Crystal record: BaFeSiO4 (Pnma)

The starting structure is that of CaMnSiO4 (Pnma), with Mn replaced by Fe, and Ca replaced by Ba.

Method
VASP relaxed the atoms and the lattice in PBE+U, with PBE PAW potentials (O, Si, Fe_pv, Ba_sv_GW), a 520 eV cutoff, Gaussian smearing of 0.05 eV, U = 5.3 eV on Fe d and 2×3×5 k-points along the computed cell's own vectors. r2SCAN was run once at that geometry, with no U, from the same starting spins. The spins are collinear and spin–orbit coupling is left out, so no moment has an orbital part. An atom's moment is the part within a sphere round it, so the atoms' moments needn't add up to the cell's. In a test, such moments on V to Ni lay typically 0.2 to 0.4 μB from measured ordered moments. In a test, a search of spin orders like the one below ended with antiparallel spins for three in four known antiferromagnets, and with parallel ones for seven in eight ferromagnets.

Computing times, on virtual CPUs of a shared Intel Xeon server
Method | k-points | Work | Runs | Total CPU time
PBE+U (VASP) | 2×3×5 | 1 cell of 28 atoms, relaxed | 6 | 50 h
r2SCAN (VASP) | 2×3×5 | 1 cell of 28 atoms, fixed geometry | 1 | 11 h
A total includes any relaxation, mostly from another method's geometry, and further runs for band edges, spin states, other properties or references, whose cells and meshes can differ.

The PBE+U formation energy is against the pure elements, each relaxed by the same method but with no U on Fe. It includes the fitted corrections of Wang et al. (2021) that the Materials Project uses: −0.687 eV for each O and −2.256 eV for each Fe. In a test on known compounds, such values lay typically 0.05 eV per atom from measured enthalpies, and over 0.18 in one case of ten. It doesn't show whether the crystal is stable against other compounds.

Structure
The crystal is orthorhombic (Pnma). Its 28-atom cell in fractional coordinates:
a, b, c = 11.834, 7.242, 4.93 Å; α, β, γ = 90°, 90°, 90°
O 0.1325 0.5665 0.7328
O 0.8675 0.4335 0.2672
O 0.3675 0.4335 0.2328
O 0.8675 0.0665 0.2672
O 0.6325 0.5665 0.7672
O 0.1325 0.9335 0.7328
O 0.6325 0.9335 0.7672
O 0.3675 0.0665 0.2328
O 0.4412 0.75 0.7295
O 0.5588 0.25 0.2705
O 0.0588 0.25 0.2295
O 0.9412 0.75 0.7705
O 0.0556 0.75 0.2783
O 0.9444 0.25 0.7217
O 0.4444 0.25 0.7783
O 0.5556 0.75 0.2217
Si 0.0654 0.75 0.609
Si 0.9346 0.25 0.391
Si 0.4346 0.25 0.109
Si 0.5654 0.75 0.891
Fe 0.5 0.5 0.5
Fe 0 0.5 0
Fe 0.5 0 0.5
Fe 0 0 0
Ba 0.2786 0.75 0.0918
Ba 0.7214 0.25 0.9082
Ba 0.2214 0.25 0.5918
Ba 0.7786 0.75 0.4082

Spin moments in μB, in the same order of atoms:
PBE+U: −0.02 −0.02 0.02 0.02 0.02 0.02 −0.02 −0.02 0.00 0.00 0.00 0.00 0.00 0.00 0.00 0.00 0.00 0.00 0.00 0.00 3.74 −3.74 −3.74 3.74 0.00 0.00 0.00 0.00
r2SCAN: −0.04 −0.04 0.04 0.04 0.04 0.04 −0.04 −0.04 0.00 0.00 0.00 0.00 0.00 0.00 0.00 0.00 0.00 0.00 0.00 0.00 3.64 −3.64 −3.64 3.64 0.00 0.00 0.00 0.00

Results
Property | Method and value
Net spin moment of the 28-atom cell | PBE+U gives 0.00 μB, r2SCAN gives 0.00 μB
Formation energy | PBE+U gives −2.846 eV/atom
Volume | PBE+U gives 15.09 Å³ per atom

In PBE+U the state given has antiparallel spins that cancel, and a gap at the computed k-points. Its spins started with sizes of 5 μB on Fe. The crystal was first relaxed from a start with parallel spins, and two other patterns of signs were then tried at that geometry. The lower lay 2 meV per atom of Fe below the first state, so it was relaxed in its turn and is the one given. The first had parallel spins, with a net moment of 16.00 μB for this cell. So small a difference leaves the true order open. The relaxation kept the symmetry of the atoms and their starting spins. Any distortions of under 0.02 Å were then averaged out.